Relaxed structures: Cd3SSe2

The amount of Br in Cd3SSe2 was varied, by putting it in place of one Se atom (site 1 of 4) in cells of 36 and 12 atoms. In each cell the atoms and the lattice relaxed.

Br substituting for Se (site 1 of 4) in Cd3SSe2 (P3m1), 8.33% Br, relaxed in PBEsol (VASP):
{"group": "P31m", "cell": {"a": 7.392, "c": 20.954}, "sites": [["Br", "1a", 0, 0, 0.2968], ["Cd", "1a", 0, 0, 0.1575], ["Cd", "1a", 0, 0, 0.5025], ["Cd", "1a", 0, 0, 0.8291], ["Cd", "2b", "1/3", "2/3", 0.1689], ["Cd", "2b", "1/3", "2/3", 0.5034], ["Cd", "2b", "1/3", "2/3", 0.8279], ["Cd", "3c", 0, 0.6434, 0.3477], ["Cd", "3c", 0, 0.6653, 0.9974], ["Cd", "3c", 0, 0.6672, 0.6589], ["S", "1a", 0, 0, 0.623], ["S", "2b", "1/3", "2/3", 0.6239], ["S", "3c", 0, 0.667, 0.4662], ["Se", "1a", 0, 0, 0.9559], ["Se", "2b", "1/3", "2/3", 0.2959], ["Se", "2b", "1/3", "2/3", 0.9546], ["Se", "3c", 0, 0.6622, 0.125], ["Se", "3c", 0, 0.6674, 0.7853]]}

Br substituting for Se (site 1 of 4) in Cd3SSe2 (P3m1), 25% Br, relaxed in PBEsol (VASP):
12
Lattice="4.2571 0 0 -2.1285 3.6867 0 0 0 21.5345" pbc="T T T"
Se 2.129 1.229 2.515
Cd 0 0 3.371
Br 0 0 6.117
Cd 2.129 1.229 7.688
S 2.129 1.229 10.252
Cd 0 0 11.013
S 0 0 13.55
Cd 2.129 1.229 14.269
Se 2.129 1.229 16.928
Cd 0 0 17.828
Se 0 0 20.486
Cd 2.129 1.229 21.379
